Relaxed structures: In2Al2PSbAs2

In In2Al2PSbAs2, every Al atom was replaced by B or Ga. Each began in the structure of In2Al2PSbAs2, and the atoms and the lattice relaxed within its symmetry.

In2Al2PSbAs2 (Pm), relaxed in r2SCAN (our DFT code):
{"group": "Pm", "cell": {"a": 5.954, "b": 4.222, "c": 8.385, "beta": 90.02}, "sites": [["Al", "1a", 0.0299, 0, 0.7424], ["Al", "1a", 0.9964, 0, 0.2563], ["As", "1a", 0.2289, 0, 0.0069], ["As", "1b", 0.773, 0.5, 0.2545], ["In", "1b", 0.4793, 0.5, 0.4876], ["In", "1b", 0.494, 0.5, 0.0135], ["P", "1a", 0.23, 0, 0.4918], ["Sb", "1b", 0.7685, 0.5, 0.747]]}

In2Al2PSbAs2 (Pm), relaxed in AM05 (VASP):
{"group": "Pm", "cell": {"a": 5.941, "b": 4.22, "c": 8.386, "beta": 90.02}, "sites": [["Al", "1a", 0.0305, 0, 0.7419], ["Al", "1a", 0.9966, 0, 0.2566], ["As", "1a", 0.2294, 0, 0.0067], ["As", "1b", 0.772, 0.5, 0.2548], ["In", "1b", 0.4787, 0.5, 0.4879], ["In", "1b", 0.4941, 0.5, 0.0134], ["P", "1a", 0.231, 0, 0.4918], ["Sb", "1b", 0.7676, 0.5, 0.7469]]}

In2Al2PSbAs2 (Pm), relaxed in r2SCAN+SOC (our DFT code):
{"group": "Pm", "cell": {"a": 5.953, "b": 4.221, "c": 8.383, "beta": 90.02}, "sites": [["Al", "1a", 0.0299, 0, 0.7425], ["Al", "1a", 0.9964, 0, 0.2563], ["As", "1a", 0.2289, 0, 0.0069], ["As", "1b", 0.7729, 0.5, 0.2544], ["In", "1b", 0.4793, 0.5, 0.4876], ["In", "1b", 0.494, 0.5, 0.0134], ["P", "1a", 0.23, 0, 0.4919], ["Sb", "1b", 0.7685, 0.5, 0.7469]]}

In2Al2PSbAs2 (Pm), relaxed in mBEEF (VASP):
{"group": "Pm", "cell": {"a": 5.965, "b": 4.218, "c": 8.372, "beta": 90.04}, "sites": [["Al", "1a", 0.0294, 0, 0.7422], ["Al", "1a", 0.9966, 0, 0.2566], ["As", "1a", 0.229, 0, 0.0065], ["As", "1b", 0.7719, 0.5, 0.2543], ["In", "1b", 0.4804, 0.5, 0.489], ["In", "1b", 0.4941, 0.5, 0.0121], ["P", "1a", 0.2298, 0, 0.4922], ["Sb", "1b", 0.7687, 0.5, 0.7473]]}

In2Al2PSbAs2 (Pm), relaxed in HSE03+SOC (our DFT code):
{"group": "Pm", "cell": {"a": 5.963, "b": 4.223, "c": 8.387, "beta": 90.02}, "sites": [["Al", "1a", 0.0295, 0, 0.7422], ["Al", "1a", 0.9966, 0, 0.2566], ["As", "1a", 0.2294, 0, 0.0067], ["As", "1b", 0.7722, 0.5, 0.2546], ["In", "1b", 0.479, 0.5, 0.4879], ["In", "1b", 0.4943, 0.5, 0.0132], ["P", "1a", 0.2305, 0, 0.492], ["Sb", "1b", 0.7685, 0.5, 0.7468]]}

In2Al2PSbAs2 (Pm), relaxed in WC (SIESTA):
{"group": "Pm", "cell": {"a": 5.96, "b": 4.236, "c": 8.418, "beta": 90.02}, "sites": [["Al", "1a", 0.0298, 0, 0.742], ["Al", "1a", 0.9967, 0, 0.2566], ["As", "1a", 0.2289, 0, 0.0067], ["As", "1b", 0.7729, 0.5, 0.2548], ["In", "1b", 0.479, 0.5, 0.4878], ["In", "1b", 0.4944, 0.5, 0.0134], ["P", "1a", 0.2304, 0, 0.4919], ["Sb", "1b", 0.7678, 0.5, 0.7468]]}

In2B2PSbAs2 (Pm), relaxed in PBEsol (our DFT code) (doubtful: the k-mesh, or the interpolation on it, may be too coarse):
{"group": "Pm", "cell": {"a": 6.02, "b": 3.922, "c": 6.917, "beta": 90.06}, "sites": [["As", "1a", 0.1978, 0, 0.0039], ["As", "1b", 0.8296, 0.5, 0.2613], ["B", "1a", 0.003, 0, 0.2583], ["B", "1a", 0.0231, 0, 0.7391], ["In", "1b", 0.4558, 0.5, 0.4841], ["In", "1b", 0.4823, 0.5, 0.0191], ["P", "1a", 0.1905, 0, 0.4939], ["Sb", "1b", 0.818, 0.5, 0.7403]]}

In2B2PSbAs2 (Pm), relaxed in AM05 (VASP) (doubtful: the k-mesh, or the interpolation on it, may be too coarse):
{"group": "Pm", "cell": {"a": 6.019, "b": 3.93, "c": 6.928, "beta": 90.14}, "sites": [["As", "1a", 0.1979, 0, 0.0043], ["As", "1b", 0.8298, 0.5, 0.2614], ["B", "1a", 0.0032, 0, 0.2586], ["B", "1a", 0.023, 0, 0.7389], ["In", "1b", 0.4555, 0.5, 0.4838], ["In", "1b", 0.4823, 0.5, 0.0189], ["P", "1a", 0.1908, 0, 0.4941], ["Sb", "1b", 0.8174, 0.5, 0.74]]}

In2B2PSbAs2 (Pm), relaxed in r2SCAN+SOC (our DFT code) (doubtful: the k-mesh, or the interpolation on it, may be too coarse):
{"group": "Pm", "cell": {"a": 6.045, "b": 3.931, "c": 7.002, "beta": 90.07}, "sites": [["As", "1a", 0.1989, 0, 0.0035], ["As", "1b", 0.8273, 0.5, 0.2601], ["B", "1a", 0.0052, 0, 0.2586], ["B", "1a", 0.0227, 0, 0.7387], ["In", "1b", 0.4579, 0.5, 0.4836], ["In", "1b", 0.4824, 0.5, 0.0195], ["P", "1a", 0.1922, 0, 0.4944], ["Sb", "1b", 0.8134, 0.5, 0.7415]]}

In2B2PSbAs2 (Pm), relaxed in mBEEF (VASP) (doubtful: the k-mesh, or the interpolation on it, may be too coarse):
{"group": "Pm", "cell": {"a": 6.041, "b": 3.923, "c": 6.945, "beta": 90.14}, "sites": [["As", "1a", 0.1981, 0, 0.0038], ["As", "1b", 0.8284, 0.5, 0.2604], ["B", "1a", 0.0061, 0, 0.2589], ["B", "1a", 0.0224, 0, 0.7391], ["In", "1b", 0.4573, 0.5, 0.4835], ["In", "1b", 0.4819, 0.5, 0.0186], ["P", "1a", 0.1914, 0, 0.4952], ["Sb", "1b", 0.8144, 0.5, 0.7406]]}

In2B2PSbAs2 (Pm), relaxed in HSE06 (our DFT code) (doubtful: it relaxed to a cell whose proportions differ from the given one's by over 8%):
{"group": "Pm", "cell": {"a": 5.805, "b": 3.826, "c": 7.491, "beta": 90.18}, "sites": [["As", "1a", 0.1984, 0, 0.0008], ["As", "1b", 0.8099, 0.5, 0.2606], ["B", "1a", 0.0004, 0, 0.2587], ["B", "1a", 0.0216, 0, 0.7322], ["In", "1b", 0.4745, 0.5, 0.4921], ["In", "1b", 0.4952, 0.5, 0.018], ["P", "1a", 0.1939, 0, 0.489], ["Sb", "1b", 0.8061, 0.5, 0.7487]]}

In2B2PSbAs2 (Pm), relaxed in HSE03+SOC (our DFT code) (doubtful: it relaxed to a cell whose proportions differ from the given one's by over 8%):
{"group": "Pm", "cell": {"a": 5.811, "b": 3.83, "c": 7.497, "beta": 90.21}, "sites": [["As", "1a", 0.1981, 0, 0.0005], ["As", "1b", 0.8101, 0.5, 0.2608], ["B", "1a", 0.0004, 0, 0.2589], ["B", "1a", 0.0219, 0, 0.7317], ["In", "1b", 0.4744, 0.5, 0.4925], ["In", "1b", 0.4949, 0.5, 0.0181], ["P", "1a", 0.1937, 0, 0.4887], ["Sb", "1b", 0.8065, 0.5, 0.7488]]}

In2B2PSbAs2 (Pm), relaxed in WC (SIESTA) (doubtful: the k-mesh, or the interpolation on it, may be too coarse):
{"group": "Pm", "cell": {"a": 6.084, "b": 3.942, "c": 6.992, "beta": 90.0}, "sites": [["As", "1a", 0.1987, 0, 0.0028], ["As", "1b", 0.8292, 0.5, 0.2616], ["B", "1a", 0.0053, 0, 0.258], ["B", "1a", 0.0217, 0, 0.7386], ["In", "1b", 0.456, 0.5, 0.4837], ["In", "1b", 0.4828, 0.5, 0.0204], ["P", "1a", 0.1916, 0, 0.4942], ["Sb", "1b", 0.8147, 0.5, 0.7406]]}

In2Ga2PSbAs2 (Pm), relaxed in r2SCAN (our DFT code):
{"group": "Pm", "cell": {"a": 5.973, "b": 4.212, "c": 8.372, "beta": 90.02}, "sites": [["As", "1a", 0.2309, 0, 0.0062], ["As", "1b", 0.7713, 0.5, 0.2547], ["Ga", "1a", 0.0271, 0, 0.742], ["Ga", "1a", 0.9969, 0, 0.2565], ["In", "1b", 0.4789, 0.5, 0.488], ["In", "1b", 0.4945, 0.5, 0.0134], ["P", "1a", 0.2314, 0, 0.4924], ["Sb", "1b", 0.769, 0.5, 0.7469]]}

In2Ga2PSbAs2 (Pm), relaxed in PBEsol (our DFT code):
{"group": "Pm", "cell": {"a": 5.949, "b": 4.203, "c": 8.343, "beta": 90.02}, "sites": [["As", "1a", 0.2309, 0, 0.006], ["As", "1b", 0.7715, 0.5, 0.255], ["Ga", "1a", 0.0276, 0, 0.7417], ["Ga", "1a", 0.9969, 0, 0.2567], ["In", "1b", 0.478, 0.5, 0.488], ["In", "1b", 0.4943, 0.5, 0.0135], ["P", "1a", 0.2319, 0, 0.4923], ["Sb", "1b", 0.7689, 0.5, 0.7468]]}

In2Ga2PSbAs2 (Pm), relaxed in AM05 (VASP):
{"group": "Pm", "cell": {"a": 5.964, "b": 4.212, "c": 8.362, "beta": 90.02}, "sites": [["As", "1a", 0.2312, 0, 0.006], ["As", "1b", 0.771, 0.5, 0.2549], ["Ga", "1a", 0.0273, 0, 0.7416], ["Ga", "1a", 0.9971, 0, 0.2568], ["In", "1b", 0.478, 0.5, 0.4881], ["In", "1b", 0.4944, 0.5, 0.0132], ["P", "1a", 0.232, 0, 0.4925], ["Sb", "1b", 0.7689, 0.5, 0.7467]]}

In2Ga2PSbAs2 (Pm), relaxed in r2SCAN+SOC (our DFT code):
{"group": "Pm", "cell": {"a": 5.972, "b": 4.211, "c": 8.371, "beta": 90.02}, "sites": [["As", "1a", 0.2309, 0, 0.0062], ["As", "1b", 0.7712, 0.5, 0.2547], ["Ga", "1a", 0.0271, 0, 0.742], ["Ga", "1a", 0.997, 0, 0.2565], ["In", "1b", 0.4789, 0.5, 0.488], ["In", "1b", 0.4945, 0.5, 0.0133], ["P", "1a", 0.2315, 0, 0.4924], ["Sb", "1b", 0.769, 0.5, 0.7469]]}

In2Ga2PSbAs2 (Pm), relaxed in HSE06 (our DFT code):
{"group": "Pm", "cell": {"a": 5.983, "b": 4.213, "c": 8.373, "beta": 90.02}, "sites": [["As", "1a", 0.2317, 0, 0.0062], ["As", "1b", 0.7702, 0.5, 0.2547], ["Ga", "1a", 0.0269, 0, 0.7421], ["Ga", "1a", 0.997, 0, 0.2566], ["In", "1b", 0.4787, 0.5, 0.4882], ["In", "1b", 0.4947, 0.5, 0.0129], ["P", "1a", 0.2323, 0, 0.4926], ["Sb", "1b", 0.7685, 0.5, 0.7467]]}

In2Ga2PSbAs2 (Pm), relaxed in HSE03+SOC (our DFT code):
{"group": "Pm", "cell": {"a": 5.99, "b": 4.219, "c": 8.385, "beta": 90.02}, "sites": [["As", "1a", 0.2317, 0, 0.0062], ["As", "1b", 0.7701, 0.5, 0.2547], ["Ga", "1a", 0.027, 0, 0.742], ["Ga", "1a", 0.997, 0, 0.2567], ["In", "1b", 0.4787, 0.5, 0.4882], ["In", "1b", 0.4947, 0.5, 0.013], ["P", "1a", 0.2324, 0, 0.4926], ["Sb", "1b", 0.7684, 0.5, 0.7467]]}

In2Ga2PSbAs2 (Pm), relaxed in WC (SIESTA):
{"group": "Pm", "cell": {"a": 5.988, "b": 4.232, "c": 8.408, "beta": 90.02}, "sites": [["As", "1a", 0.2312, 0, 0.0061], ["As", "1b", 0.771, 0.5, 0.2549], ["Ga", "1a", 0.0269, 0, 0.7417], ["Ga", "1a", 0.997, 0, 0.2568], ["In", "1b", 0.4785, 0.5, 0.4882], ["In", "1b", 0.4946, 0.5, 0.0131], ["P", "1a", 0.2323, 0, 0.4925], ["Sb", "1b", 0.7683, 0.5, 0.7467]]}

In2Ga2PSbAs2 (Pm), held on the lattice of In2Al2PSbAs2, relaxed in r2SCAN (our DFT code):
{"group": "Pm", "cell": {"a": 5.954, "b": 4.222, "c": 8.385, "beta": 90.02}, "sites": [["As", "1a", 0.2309, 0, 0.0061], ["As", "1b", 0.7714, 0.5, 0.2547], ["Ga", "1a", 0.027, 0, 0.7419], ["Ga", "1a", 0.997, 0, 0.2565], ["In", "1b", 0.4788, 0.5, 0.488], ["In", "1b", 0.4944, 0.5, 0.0134], ["P", "1a", 0.2315, 0, 0.4924], ["Sb", "1b", 0.769, 0.5, 0.747]]}

In2Ga2PSbAs2 (Pm), held on the lattice of In2Al2PSbAs2, relaxed in PBEsol (our DFT code):
{"group": "Pm", "cell": {"a": 5.922, "b": 4.211, "c": 8.37, "beta": 90.02}, "sites": [["As", "1a", 0.2307, 0, 0.006], ["As", "1b", 0.7717, 0.5, 0.2549], ["Ga", "1a", 0.0276, 0, 0.7416], ["Ga", "1a", 0.9971, 0, 0.2567], ["In", "1b", 0.4781, 0.5, 0.4879], ["In", "1b", 0.4943, 0.5, 0.0136], ["P", "1a", 0.2319, 0, 0.4924], ["Sb", "1b", 0.7687, 0.5, 0.7468]]}

In2Ga2PSbAs2 (Pm), held on the lattice of In2Al2PSbAs2, relaxed in AM05 (VASP):
{"group": "Pm", "cell": {"a": 5.941, "b": 4.22, "c": 8.386, "beta": 90.02}, "sites": [["As", "1a", 0.2311, 0, 0.0059], ["As", "1b", 0.7711, 0.5, 0.2549], ["Ga", "1a", 0.0273, 0, 0.7416], ["Ga", "1a", 0.9973, 0, 0.2568], ["In", "1b", 0.4781, 0.5, 0.4881], ["In", "1b", 0.4945, 0.5, 0.0133], ["P", "1a", 0.2319, 0, 0.4926], ["Sb", "1b", 0.7687, 0.5, 0.7468]]}

In2Ga2PSbAs2 (Pm), held on the lattice of In2Al2PSbAs2, relaxed in r2SCAN+SOC (our DFT code):
{"group": "Pm", "cell": {"a": 5.953, "b": 4.221, "c": 8.383, "beta": 90.02}, "sites": [["As", "1a", 0.231, 0, 0.0062], ["As", "1b", 0.7714, 0.5, 0.2546], ["Ga", "1a", 0.027, 0, 0.742], ["Ga", "1a", 0.997, 0, 0.2566], ["In", "1b", 0.4788, 0.5, 0.4879], ["In", "1b", 0.4944, 0.5, 0.0134], ["P", "1a", 0.2316, 0, 0.4924], ["Sb", "1b", 0.769, 0.5, 0.7469]]}

In2Ga2PSbAs2 (Pm), held on the lattice of In2Al2PSbAs2, relaxed in HSE06 (our DFT code):
{"group": "Pm", "cell": {"a": 5.956, "b": 4.219, "c": 8.379, "beta": 90.02}, "sites": [["As", "1a", 0.2317, 0, 0.0061], ["As", "1b", 0.7704, 0.5, 0.2547], ["Ga", "1a", 0.0269, 0, 0.742], ["Ga", "1a", 0.997, 0, 0.2566], ["In", "1b", 0.4786, 0.5, 0.4882], ["In", "1b", 0.4946, 0.5, 0.0131], ["P", "1a", 0.2323, 0, 0.4925], ["Sb", "1b", 0.7684, 0.5, 0.7468]]}

In2Ga2PSbAs2 (Pm), held on the lattice of In2Al2PSbAs2, relaxed in HSE03+SOC (our DFT code):
{"group": "Pm", "cell": {"a": 5.961, "b": 4.224, "c": 8.388, "beta": 90.02}, "sites": [["As", "1a", 0.2317, 0, 0.0061], ["As", "1b", 0.7704, 0.5, 0.2548], ["Ga", "1a", 0.0269, 0, 0.7419], ["Ga", "1a", 0.997, 0, 0.2566], ["In", "1b", 0.4786, 0.5, 0.4882], ["In", "1b", 0.4946, 0.5, 0.0131], ["P", "1a", 0.2324, 0, 0.4925], ["Sb", "1b", 0.7684, 0.5, 0.7468]]}

In2Ga2PSbAs2 (Pm), held on the lattice of In2Al2PSbAs2, relaxed in WC (SIESTA):
{"group": "Pm", "cell": {"a": 5.96, "b": 4.236, "c": 8.418, "beta": 90.02}, "sites": [["As", "1a", 0.231, 0, 0.006], ["As", "1b", 0.7712, 0.5, 0.2549], ["Ga", "1a", 0.027, 0, 0.7417], ["Ga", "1a", 0.9971, 0, 0.2568], ["In", "1b", 0.4785, 0.5, 0.4881], ["In", "1b", 0.4946, 0.5, 0.0132], ["P", "1a", 0.2323, 0, 0.4925], ["Sb", "1b", 0.7682, 0.5, 0.7467]]}
